Crystal record: B12PbGe (P4/mmm)

This crystal was built from B12PbSi (P4/mmm; itself made from B6Pb by substitution) by replacing Si by Ge.

Method
GPAW relaxed the cell in PBE, with GPAW's PBE PAW data sets, plane waves to 550 eV, Gaussian smearing of 0.02 eV. That geometry also served for the hybrid HSE06 (VASP). A copy was also relaxed with the machine-learned potential PET-MAD-S 1.6.

Computing times, on virtual CPUs of a shared server
Method | k-points | One run
PBE (GPAW) | 6×6×3 | 56 s on 2 CPUs
HSE06 (VASP) | 3×3×2 | not given
PET-MAD-S 1.6 | n/a | under 1 s on 1 CPU
One run is the wall time to compute the 14-atom cell from scratch, at fixed geometry with those k-points, plus any analysis of its bands, orbitals and charges, which differs between methods.

A machine-learned potential finds that this structure, once disturbed, distorts and gains at least 40 meV per atom. The HSE06 k-mesh misses a band edge, which was reached by a step of 0.31 eV along the PBE bands. Spin-orbit coupling is left out of the properties listed below, though the crystal holds Pb.

Structure
{"space_group": "P4/mmm (No. 123)", "abc_angstrom": [4.184, 4.184, 8.366], "angles": [90, 90, 90], "sites": [["B", "2h", 0.5, 0.5, 0.0995], ["B", "8t", 0.2019, 0.5, 0.2468], ["B", "2h", 0.5, 0.5, 0.3975], ["Ge", "1a", 0, 0, 0], ["Pb", "1b", 0, 0, 0.5]]}

Properties
Band gap (eV): PBE gives 0.49, HSE06 gives 0.97
Formation energy (eV/atom): PBE gives 0.217, PET-MAD-S 1.6 gives 0.221
Volume per atom (Å³): PBE gives 10.46, PET-MAD-S 1.6 gives 10.21
Bulk modulus (GPa): PET-MAD-S 1.6 gives 150

In PBE the gap is direct; the valence edge is mainly B p.

Stability
At 0 K, PET-MAD-S 1.6 finds it unstable, with imaginary vibration at the zone centre (down to 142i cm⁻¹). In PBE it is unstable against its elements.